Relaxed structures: Ga16TaTe15

A second Ta atom was put on Te sites at different distances from the first, in Ta-doped GaTe. All runs used one cell of 32 atoms, in which the atoms and the lattice relaxed.

Ga16TaTe15 (P3m1), relaxed in r2SCAN+D3(BJ):
{"group": "P3m1", "cell": {"a": 8.107, "c": 16.051}, "sites": [["Ga", "1a", 0, 0, 0.1786], ["Ga", "1a", 0, 0, 0.329], ["Ga", "1c", "2/3", "1/3", 0.6695], ["Ga", "1c", "2/3", "1/3", 0.8189], ["Ga", "3d", 0.0034, 0.5017, 0.1876], ["Ga", "3d", 0.1329, 0.2658, 0.658], ["Ga", "3d", 0.1592, 0.3185, 0.8098], ["Ga", "3d", 0.5039, 0.0077, 0.3397], ["Ta", "1a", 0, 0, 0.5394], ["Te", "1a", 0, 0, 0.9018], ["Te", "1c", "2/3", "1/3", 0.1112], ["Te", "1c", "2/3", "1/3", 0.4198], ["Te", "3d", 0.0055, 0.5027, 0.6022], ["Te", "3d", 0.0074, 0.5037, 0.8879], ["Te", "3d", 0.1611, 0.3222, 0.4189], ["Te", "3d", 0.169, 0.338, 0.1064]]}

Ga16TaTe15 (P3m1), relaxed in rVV10:
{"group": "P3m1", "cell": {"a": 8.309, "c": 16.145}, "sites": [["Ga", "1a", 0, 0, 0.1743], ["Ga", "1a", 0, 0, 0.3279], ["Ga", "1c", "2/3", "1/3", 0.671], ["Ga", "1c", "2/3", "1/3", 0.8233], ["Ga", "3d", 0.0033, 0.5016, 0.1834], ["Ga", "3d", 0.1328, 0.2656, 0.6581], ["Ga", "3d", 0.16, 0.3201, 0.8128], ["Ga", "3d", 0.5045, 0.009, 0.3387], ["Ta", "1a", 0, 0, 0.5391], ["Te", "1a", 0, 0, 0.9054], ["Te", "1c", "2/3", "1/3", 0.1058], ["Te", "1c", "2/3", "1/3", 0.421], ["Te", "3d", 0.0053, 0.5026, 0.6029], ["Te", "3d", 0.0074, 0.5037, 0.8931], ["Te", "3d", 0.161, 0.3219, 0.4207], ["Te", "3d", 0.1691, 0.3382, 0.1012]]}

Ga8TaTe7 (C2/m), close pair, relaxed in r2SCAN+D3(BJ):
{"group": "C2/m", "cell": {"a": 13.923, "b": 8.126, "c": 15.764, "beta": 91.67}, "sites": [["Ga", "4i", 0.0203, 0.5, 0.6524], ["Ga", "4i", 0.0639, 0.5, 0.8057], ["Ga", "4i", 0.0704, 0, 0.6654], ["Ga", "4i", 0.0796, 0, 0.8175], ["Ga", "8j", 0.1484, 0.2943, 0.3516], ["Ga", "8j", 0.1679, 0.2608, 0.1967], ["Ta", "4i", 0.0942, 0.5, 0.4885], ["Te", "4i", 0.0904, 0, 0.1153], ["Te", "4i", 0.0907, 0.5, 0.0996], ["Te", "4i", 0.0943, 0, 0.4105], ["Te", "8j", 0.1619, 0.2556, 0.5984], ["Te", "8j", 0.1649, 0.2596, 0.8827]]}

Ga8TaTe7 (C2/m), close pair, relaxed in rVV10:
{"group": "C2/m", "cell": {"a": 14.326, "b": 8.356, "c": 15.757, "beta": 92.2}, "sites": [["Ga", "4i", 0.0246, 0.5, 0.1558], ["Ga", "4i", 0.0664, 0.5, 0.3125], ["Ga", "4i", 0.0664, 0, 0.1663], ["Ga", "4i", 0.0789, 0, 0.323], ["Ga", "8j", 0.1503, 0.2977, 0.8536], ["Ga", "8j", 0.1693, 0.2595, 0.6945], ["Ta", "4i", 0.0924, 0.5, 0.9867], ["Te", "4i", 0.0899, 0.5, 0.5957], ["Te", "4i", 0.0908, 0, 0.61], ["Te", "4i", 0.0989, 0, 0.9105], ["Te", "8j", 0.158, 0.2569, 0.0983], ["Te", "8j", 0.1659, 0.2577, 0.3899]]}

Ga8TaTe7 (Pm), middle pair, relaxed in r2SCAN+D3(BJ):
{"group": "Pm", "cell": {"a": 7.0, "b": 3.938, "c": 15.821, "beta": 91.89}, "sites": [["Ga", "1a", 0.1466, 0, 0.6762], ["Ga", "1a", 0.33, 0, 0.8103], ["Ga", "1a", 0.7037, 0, 0.1914], ["Ga", "1a", 0.7669, 0, 0.3456], ["Ga", "1b", 0.0908, 0.5, 0.3466], ["Ga", "1b", 0.1671, 0.5, 0.1946], ["Ga", "1b", 0.8539, 0.5, 0.8084], ["Ga", "1b", 0.8686, 0.5, 0.6536], ["Ta", "1b", 0.8292, 0.5, 0.4722], ["Te", "1a", 0.3509, 0, 0.1211], ["Te", "1a", 0.3778, 0, 0.3851], ["Te", "1a", 0.6387, 0, 0.5606], ["Te", "1a", 0.6747, 0, 0.8821], ["Te", "1b", 0.1777, 0.5, 0.8991], ["Te", "1b", 0.1799, 0.5, 0.5539], ["Te", "1b", 0.8435, 0.5, 0.0994]]}

Ga8TaTe7 (Pm), middle pair, relaxed in rVV10:
{"group": "Pm", "cell": {"a": 7.198, "b": 4.053, "c": 15.896, "beta": 91.73}, "sites": [["Ga", "1a", 0.1435, 0, 0.1857], ["Ga", "1a", 0.1487, 0, 0.3454], ["Ga", "1a", 0.8233, 0, 0.8088], ["Ga", "1a", 0.9062, 0, 0.653], ["Ga", "1b", 0.2316, 0.5, 0.6542], ["Ga", "1b", 0.2925, 0.5, 0.8119], ["Ga", "1b", 0.6637, 0.5, 0.1865], ["Ga", "1b", 0.8636, 0.5, 0.3199], ["Ta", "1a", 0.1701, 0, 0.5274], ["Te", "1a", 0.1492, 0, 0.9042], ["Te", "1a", 0.8178, 0, 0.0963], ["Te", "1a", 0.8253, 0, 0.4444], ["Te", "1b", 0.3218, 0.5, 0.1103], ["Te", "1b", 0.3747, 0.5, 0.4471], ["Te", "1b", 0.6258, 0.5, 0.62], ["Te", "1b", 0.6421, 0.5, 0.8849]]}

Ga8TaTe7 (P-3m1), far pair, relaxed in r2SCAN+D3(BJ):
{"group": "P-3m1", "cell": {"a": 8.103, "c": 15.644}, "sites": [["Ga", "2d", "1/3", "2/3", 0.6763], ["Ga", "2d", "1/3", "2/3", 0.8278], ["Ga", "6i", 0.1751, 0.3503, 0.2001], ["Ga", "6i", 0.2108, 0.4217, 0.3561], ["Ta", "2d", "1/3", "2/3", 0.4865], ["Te", "2d", "1/3", "2/3", 0.104], ["Te", "6i", 0.1586, 0.3173, 0.8841], ["Te", "6i", 0.1692, 0.3384, 0.5913]]}

Ga8TaTe7 (P-3m1), far pair, relaxed in rVV10:
{"group": "P-3m1", "cell": {"a": 8.329, "c": 15.705}, "sites": [["Ga", "2d", "1/3", "2/3", 0.1811], ["Ga", "2d", "1/3", "2/3", 0.3358], ["Ga", "6i", 0.1735, 0.3471, 0.6977], ["Ga", "6i", 0.211, 0.4219, 0.8568], ["Ta", "2d", "1/3", "2/3", 0.9886], ["Te", "2d", "1/3", "2/3", 0.602], ["Te", "6i", 0.1581, 0.3162, 0.3901], ["Te", "6i", 0.1707, 0.3414, 0.0915]]}
